Relaxed structures: NbPd6Sn

In NbPd6Sn, every Pd atom was replaced by Zn or Pt. Each began in the structure of NbPd6Sn, and the atoms and the lattice relaxed within its symmetry.

NbPd6Sn (P4/mmm), relaxed in optB88-vdW (VASP):
{"group": "P4/mmm", "cell": {"a": 3.994, "c": 8.05}, "sites": [["Nb", "1a", 0, 0, 0], ["Pd", "1c", 0.5, 0.5, 0], ["Pd", "1d", 0.5, 0.5, 0.5], ["Pd", "4i", 0, 0.5, 0.2391], ["Sn", "1b", 0, 0, 0.5]]}

NbPd6Sn (P4/mmm), relaxed in r2SCAN+SOC (our DFT code):
{"group": "P4/mmm", "cell": {"a": 3.964, "c": 7.974}, "sites": [["Nb", "1a", 0, 0, 0], ["Pd", "1c", 0.5, 0.5, 0], ["Pd", "1d", 0.5, 0.5, 0.5], ["Pd", "4i", 0, 0.5, 0.2391], ["Sn", "1b", 0, 0, 0.5]]}

NbZn6Sn (P4/mmm), unstable to distortion according to a learned potential, relaxed in PBEsol (our DFT code):
{"group": "P4/mmm", "cell": {"a": 3.899, "c": 8.409}, "sites": [["Nb", "1a", 0, 0, 0], ["Sn", "1b", 0, 0, 0.5], ["Zn", "1c", 0.5, 0.5, 0], ["Zn", "1d", 0.5, 0.5, 0.5], ["Zn", "4i", 0, 0.5, 0.2326]]}

NbZn6Sn (P4/mmm), unstable to distortion according to a learned potential, relaxed in optB88-vdW (VASP):
{"group": "P4/mmm", "cell": {"a": 3.969, "c": 8.649}, "sites": [["Nb", "1a", 0, 0, 0], ["Sn", "1b", 0, 0, 0.5], ["Zn", "1c", 0.5, 0.5, 0], ["Zn", "1d", 0.5, 0.5, 0.5], ["Zn", "4i", 0, 0.5, 0.2284]]}

NbZn6Sn (P4/mmm), unstable to distortion according to a learned potential, relaxed in r2SCAN+SOC (our DFT code):
{"group": "P4/mmm", "cell": {"a": 3.923, "c": 8.439}, "sites": [["Nb", "1a", 0, 0, 0], ["Sn", "1b", 0, 0, 0.5], ["Zn", "1c", 0.5, 0.5, 0], ["Zn", "1d", 0.5, 0.5, 0.5], ["Zn", "4i", 0, 0.5, 0.2333]]}

NbZn6Sn (P4/mmm), held on the lattice of NbPd6Sn, relaxed in r2SCAN (our DFT code):
{"group": "P4/mmm", "cell": {"a": 3.964, "c": 7.977}, "sites": [["Nb", "1a", 0, 0, 0], ["Sn", "1b", 0, 0, 0.5], ["Zn", "1c", 0.5, 0.5, 0], ["Zn", "1d", 0.5, 0.5, 0.5], ["Zn", "4i", 0, 0.5, 0.2375]]}

NbZn6Sn (P4/mmm), held on the lattice of NbPd6Sn, relaxed in PBEsol (our DFT code):
{"group": "P4/mmm", "cell": {"a": 3.938, "c": 7.917}, "sites": [["Nb", "1a", 0, 0, 0], ["Sn", "1b", 0, 0, 0.5], ["Zn", "1c", 0.5, 0.5, 0], ["Zn", "1d", 0.5, 0.5, 0.5], ["Zn", "4i", 0, 0.5, 0.2374]]}

NbZn6Sn (P4/mmm), held on the lattice of NbPd6Sn, relaxed in optB88-vdW (VASP):
{"group": "P4/mmm", "cell": {"a": 3.994, "c": 8.05}, "sites": [["Nb", "1a", 0, 0, 0], ["Sn", "1b", 0, 0, 0.5], ["Zn", "1c", 0.5, 0.5, 0], ["Zn", "1d", 0.5, 0.5, 0.5], ["Zn", "4i", 0, 0.5, 0.2351]]}

NbZn6Sn (P4/mmm), held on the lattice of NbPd6Sn, relaxed in r2SCAN+SOC (our DFT code):
{"group": "P4/mmm", "cell": {"a": 3.964, "c": 7.974}, "sites": [["Nb", "1a", 0, 0, 0], ["Sn", "1b", 0, 0, 0.5], ["Zn", "1c", 0.5, 0.5, 0], ["Zn", "1d", 0.5, 0.5, 0.5], ["Zn", "4i", 0, 0.5, 0.2376]]}
